Relaxed structures: Ba3MnSb2O6

Hydrostatic pressure was applied to Ba3MnSb2O6. The atoms and the lattice relaxed at each pressure.

Ba3MnSb2O6 (P-3m1), at 3 GPa, spin-polarized, relaxed in r2SCAN (VASP):
{"group": "P-3m1", "cell": {"a": 5.796, "c": 6.924}, "sites": [["Ba", "1a", 0, 0, 0], ["Ba", "2d", "1/3", "2/3", 0.3582], ["Mn", "1b", 0, 0, 0.5], ["O", "6i", 0.1706, 0.3413, 0.6828], ["Sb", "2d", "1/3", "2/3", 0.856]]}

Ba3MnSb2O6 (P-3m1), at 3 GPa, spin-polarized, relaxed in PBEsol (VASP):
{"group": "P-3m1", "cell": {"a": 5.715, "c": 6.836}, "sites": [["Ba", "1a", 0, 0, 0], ["Ba", "2d", "1/3", "2/3", 0.3587], ["Mn", "1b", 0, 0, 0.5], ["O", "6i", 0.1677, 0.3355, 0.6789], ["Sb", "2d", "1/3", "2/3", 0.8606]]}

Ba3MnSb2O6 (P-3m1), at 6 GPa, spin-polarized, relaxed in r2SCAN (VASP):
{"group": "P-3m1", "cell": {"a": 5.735, "c": 6.857}, "sites": [["Ba", "1a", 0, 0, 0], ["Ba", "2d", "1/3", "2/3", 0.3581], ["Mn", "1b", 0, 0, 0.5], ["O", "6i", 0.1702, 0.3403, 0.6831], ["Sb", "2d", "1/3", "2/3", 0.8595]]}

Ba3MnSb2O6 (P-3m1), at 6 GPa, spin-polarized, relaxed in PBEsol (VASP):
{"group": "P-3m1", "cell": {"a": 5.653, "c": 6.772}, "sites": [["Ba", "1a", 0, 0, 0], ["Ba", "2d", "1/3", "2/3", 0.3582], ["Mn", "1b", 0, 0, 0.5], ["O", "6i", 0.1673, 0.3345, 0.6786], ["Sb", "2d", "1/3", "2/3", 0.8643]]}

Ba3MnSb2O6 (P-3m1), at 9 GPa, spin-polarized, relaxed in r2SCAN (VASP) (doubtful):
{"group": "P-3m1", "cell": {"a": 5.68, "c": 6.799}, "sites": [["Ba", "1a", 0, 0, 0], ["Ba", "2d", "1/3", "2/3", 0.3581], ["Mn", "1b", 0, 0, 0.5], ["O", "6i", 0.1698, 0.3395, 0.6833], ["Sb", "2d", "1/3", "2/3", 0.8625]]}

Ba3MnSb2O6 (P-3m1), at 9 GPa, spin-polarized, relaxed in PBEsol (VASP):
{"group": "P-3m1", "cell": {"a": 5.599, "c": 6.718}, "sites": [["Ba", "1a", 0, 0, 0], ["Ba", "2d", "1/3", "2/3", 0.3579], ["Mn", "1b", 0, 0, 0.5], ["O", "6i", 0.1669, 0.3339, 0.6783], ["Sb", "2d", "1/3", "2/3", 0.8675]]}
